Computed properties of VTiTaSi3 (Imm2)

This crystal was modelled from VTiTaC3 (Imm2; itself made from TaC by substitution) by replacing C by Si.

Structure relaxed by r2SCAN in the program VASP. Relaxed separately: PBEsol (VASP) and the machine-learned potential PET-OMat-S.

Computing times, on virtual CPUs of a shared Intel Xeon server
Method | k-points | One run
r2SCAN (VASP) | 11×11×11 | 5.3 min on 4 CPUs
PBEsol (VASP) | 11×11×11 | 1.9 min on 2 CPUs
MS2 (VASP) | 11×11×11 | 14 min on 2 CPUs
PET-OMat-S | n/a | under 1 s on 1 CPU
One run is the wall time to compute the 6-atom cell from scratch, at fixed geometry with those k-points, plus any analysis of its bands, orbitals and charges, which differs between methods.

A machine-learned potential finds that this structure, once disturbed, distorts and gains at least 233 meV per atom. The density of states is a broadened average over interpolated bands, and can be 20% or more from the value at the Fermi level itself.

data_VTiTaSi3
_symmetry_space_group_name_H-M 'Imm2'
_symmetry_Int_Tables_number 44
_cell_length_a 3.579
_cell_length_b 5.048
_cell_length_c 10.596
_cell_angle_alpha 90
_cell_angle_beta 90
_cell_angle_gamma 90
loop_
_atom_site_label
_atom_site_fract_x
_atom_site_fract_y
_atom_site_fract_z
Si1 0 0.5 0.0077
Si2 0.5 0 0.1689
Si3 0 0.5 0.323
Ti1 0 0 0.339
V1 0 0 0.6674
Ta1 0 0 0.9941

Method | Formation energy (eV/atom) | Volume per atom (Å³) | Density of states at E_F (states/eV per atom)
r2SCAN | −0.163 | 15.95 | 0.64
PBEsol | −0.206 | 15.59 | 0.71
PET-OMat-S | −0.168 | 16.05 | n/a

It has no band gap in r2SCAN, and the states at the Fermi level are mainly V d and Ti d.

At 0 K, PET-OMat-S finds it unstable, with imaginary vibration at the zone centre (down to 63i cm⁻¹).